Crystal record: YSc2ZrSb2 (I4mm)

The starting structure is a calculated one from the Open Quantum Materials Database.

Method
Structure relaxed by r2SCAN in our DFT code. Also run on that structure: the hybrid HSE06 (our DFT code). Relaxed separately: PBEsol (our DFT code) and the machine-learned potential MACE-MPA-0.

Computing times, on virtual CPUs of a shared AMD EPYC server
Method | k-points | One run
r2SCAN (our DFT code) | 9×9×9 | 81 s on 1 CPU
r2SCAN (VASP) | 9×9×9 | not given
PBEsol (our DFT code) | 9×9×9 | 54 s on 1 CPU
r2SCAN+SOC (our DFT code) | 9×9×9 | 2.1 min on 2 CPUs
SCAN+rVV10 (VASP) | 9×9×9 | not given
HSE06 (our DFT code) | 9×9×9 | 49 s on 12 CPUs
HSE12s (our DFT code) | 9×9×9 | 51 s on 12 CPUs
MACE-MPA-0 | n/a | under 1 s on 1 CPU
One run is the wall time to compute the 6-atom cell from scratch, at fixed geometry with those k-points, plus any analysis of its bands, orbitals and charges, which differs between methods.

HSE06 tends to make a metal's bands too wide and its moments too large, so a GGA is often nearer to measurement. The density of states is a broadened average over interpolated bands, and can be 20% or more from the value at the Fermi level itself.

Structure
{"space_group": "I4mm (No. 107)", "abc_angstrom": [4.225, 4.225, 16.154], "angles": [90, 90, 90], "sites": [["Sc", "4b", 0, 0.5, 0.1832], ["Y", "2a", 0, 0, 0.0004], ["Zr", "2a", 0, 0, 0.354], ["Sb", "2a", 0, 0, 0.5469], ["Sb", "2a", 0, 0, 0.8136]]}

Stability
At 0 K, PBEsol finds no imaginary vibration at the zone centre.

Properties
Property | Method and value
Formation energy (eV/atom) | r2SCAN gives −0.861, PBEsol gives −0.796, MACE-MPA-0 gives −0.741
Volume per atom (Å³) | r2SCAN gives 24.04, PBEsol gives 23.19, MACE-MPA-0 gives 24.19
Bulk modulus (GPa) | PBEsol gives 86, MACE-MPA-0 gives 74
Density of states at E_F (states/eV per atom) | r2SCAN gives 0.96, HSE06 gives 0.60, PBEsol gives 1.07
Shear modulus (GPa) | PBEsol gives 46, MACE-MPA-0 gives 38
Debye temperature from elasticity (K) | PBEsol gives 318, MACE-MPA-0 gives 293
Highest phonon at Γ (cm⁻¹) | PBEsol gives 262, MACE-MPA-0 gives 229

It has no band gap in r2SCAN, and the states at the Fermi level are mainly Sc d and Zr d. It has none in HSE06 or HSE12s either.